CeCoNiBi2 (P4/nmm)

CeCoNiBi2 was modelled from LaCoNiAs2 (P4/nmm) by replacing La by Ce, then replacing As by Bi.

Method
The geometry is from PBEsol (GPAW, 650 eV cutoff) under symmetry constraints. Values from the machine-learned potential SevenNet-l3i5 follow a separate relaxation.

Computing times, on virtual CPUs of a shared AMD EPYC server
Method | k-points | One run
PBEsol (GPAW) | 8×8×4 | 12 min on 8 CPUs
r2SCAN+SOC (VASP) | 8×8×4 | not given
r2SCAN (VASP) | 8×8×4 | not given
SevenNet-l3i5 | n/a | under 1 s on 1 CPU
One run is the wall time to compute the 10-atom cell from scratch, at fixed geometry with those k-points, plus any analysis of its bands, orbitals and charges, which differs between methods.

A machine-learned potential finds that this structure, once disturbed, distorts and gains at least 13 meV per atom. The density of states is a broadened average over interpolated bands, and can be 20% or more from the value at the Fermi level itself. The spins were started parallel, and another order may lie lower.

Structure
The crystal is tetragonal (P4/nmm). Its primitive cell in POSCAR format:
CeCoNiBi2
1.0
3.224 0 3.224
3.224 0 -3.224
0 9.8339 0
Co Ni Bi Ce
2 2 4 2
Direct
0.5 0 0.6191
0 0.5 0.3809
0 0 0
0.5 0.5 0
0 0 0.5
0.5 0.5 0.5
0.5 0 0.8716
0 0.5 0.1284
0.5 0 0.236
0 0.5 0.764

Properties
Formation energy (eV/atom): PBEsol gives −0.238, SevenNet-l3i5 gives −0.227
Spin moment per atom (μB): PBEsol gives 0.06
Volume per atom (Å³): PBEsol gives 20.44, SevenNet-l3i5 gives 21.68
Density of states at E_F (states/eV per atom): PBEsol gives 2.25

It has no band gap in PBEsol, and the states at the Fermi level are mainly Ce f.

Stability
At 0 K, SevenNet-l3i5 finds it unstable, with imaginary vibration at the zone centre (down to 38i cm⁻¹).